Hf3ZrRu4 (Fmmm)

This crystal was derived from Hf3ZrRu4 (Pmmm) by rearranging the Zr and Hf atoms into a pattern of space group Fmmm.

How was it computed?
Our DFT code relaxed the cell in r2SCAN, with our DFT code's soft PAW datasets, plane waves to 500 eV, Gaussian smearing of 0.1 eV. That geometry also served for the hybrid HSE06 (our DFT code). A copy was also relaxed with PBEsol (our DFT code).

Computing times, on virtual CPUs of a shared AMD EPYC server
Method | k-points | One run
r2SCAN (our DFT code) | 6×6×6 | 2.3 min on 2 CPUs
r2SCAN (VASP) | 6×6×6 | not given
PBEsol (our DFT code) | 6×6×6 | 2.2 min on 1 CPU
HSE06 (our DFT code) | 6×6×6 | 94 s on 16 CPUs
One run is the wall time to compute the 16-atom cell from scratch, at fixed geometry with those k-points, plus any analysis of its bands, orbitals and charges, which differs between methods.

HSE06 tends to make a metal's bands too wide and its moments too large, so a GGA is often nearer to measurement. The density of states is a broadened average over interpolated bands, and can be 20% or more from the value at the Fermi level itself. The k-mesh alone can make changes of about 3% in the density of states, so its trend here is hardly resolved.

Where are the atoms?
The crystal is orthorhombic (Fmmm). Its primitive cell in extended XYZ format, in Å:
16
Lattice="-3.2358 4.5788 0.0007 -3.2358 -4.5788 -0.0007 3.2358 -0.0015 9.1547" pbc="T T T"
Zr 0 -0.001 4.577
Zr 0 0 0
Hf -3.236 -0.001 4.578
Hf 0 -0.001 9.154
Hf -3.236 -2.28 2.288
Hf -3.236 2.279 2.289
Hf 0 2.288 6.866
Hf 0 -2.29 6.866
Ru -1.618 -2.289 0
Ru -1.618 2.289 0
Ru -1.618 -2.29 4.577
Ru -1.618 2.289 4.578
Ru -4.847 0 2.289
Ru -1.625 0 2.289
Ru 1.618 -0.001 6.866
Ru -1.618 -0.001 6.866

What does the calculation predict?
Method | Formation energy (eV/atom) | Volume per atom (Å³) | Density of states within 0.4 eV of E_F (states/eV per atom)
r2SCAN | −0.831 | 16.95 | 0.25
HSE06 | n/a | n/a | 0.16
PBEsol | −0.732 | 16.60 | 0.30

It has no band gap in r2SCAN, and the states at the Fermi level are mainly Ru d and Hf d. It has none in HSE06 either.

What is known of its stability?
At 0 K, PBEsol finds no imaginary vibration at the zone centre.